Crystal record: GeSeTe (P1)

The starting structure is a calculated one from the Alexandria database (agm002069061).

Method
r2SCAN+D3(BJ): meta-GGA DFT (VASP), gave the structure
HSE06+D3(BJ): hybrid DFT (VASP), at the r2SCAN+D3(BJ) geometry
rev-vdW-DF2: plane-wave DFT (VASP), relaxed for itself
TASK: meta-GGA DFT (VASP), at the r2SCAN+D3(BJ) geometry

Computing times, on virtual CPUs of a shared Intel Xeon server
Method | k-points | One run
r2SCAN+D3(BJ) (VASP) | 11×6×6 | not given
r2SCAN+D3(BJ) (GPAW) | 11×6×6 | 4.5 min on 8 CPUs
rev-vdW-DF2 (VASP) | 11×6×6 | not given
r2SCAN+rVV10 (VASP) | 11×6×6 | not given
TASK (VASP) | 11×6×6 | not given
B1WC (VASP) | 6×4×3 | not given
HSE06+D3(BJ) (VASP) | 10×6×6 | not given
One run is the wall time to compute the 6-atom cell from scratch, at fixed geometry with those k-points, plus any analysis of its bands, orbitals and charges, which differs between methods. HSE06+D3(BJ) (VASP) takes its exact exchange from every second k-point along each axis.

Spin-orbit coupling is left out of the properties listed below, though the crystal holds Te. TASK is a meta-GGA for band gaps, whose exchange depends strongly on the kinetic energy density, with LDA correlation.

Properties
Property | Method and value
Band gap (eV) | r2SCAN+D3(BJ) gives 0.33, HSE06+D3(BJ) gives 0.67, rev-vdW-DF2 gives 0.00, TASK gives 0.66
Formation energy (eV/atom) | r2SCAN+D3(BJ) gives −0.110, rev-vdW-DF2 gives −0.061
Volume per atom (Å³) | r2SCAN+D3(BJ) gives 30.13, rev-vdW-DF2 gives 29.37
Bulk modulus (GPa) | rev-vdW-DF2 gives 24
Harmonic-mean electron mass (m_e) | r2SCAN+D3(BJ) gives 0.409
Shear modulus (GPa) | rev-vdW-DF2 gives 12
Highest TO phonon at Γ (cm⁻¹) | rev-vdW-DF2 gives 261

In r2SCAN+D3(BJ) the gap is nearly direct; the valence edge is mainly Te p.

Stability
At 0 K, rev-vdW-DF2 finds no imaginary vibration at the zone centre.

Structure
The crystal is triclinic (P1). Its primitive cell in POSCAR format:
GeSeTe
1.0
3.8574 -0.0225 -0.0222
0.0674 6.4717 -0.015
1.7421 1.4969 7.2273
Ge Se Te
2 2 2
Direct
0.0044 0.0015 0.999
0.1861 0.5394 0.7169
0.0388 0.3612 0.0281
0.7676 0.4318 0.5542
0.1053 0.945 0.6604
0.4171 0.8078 0.197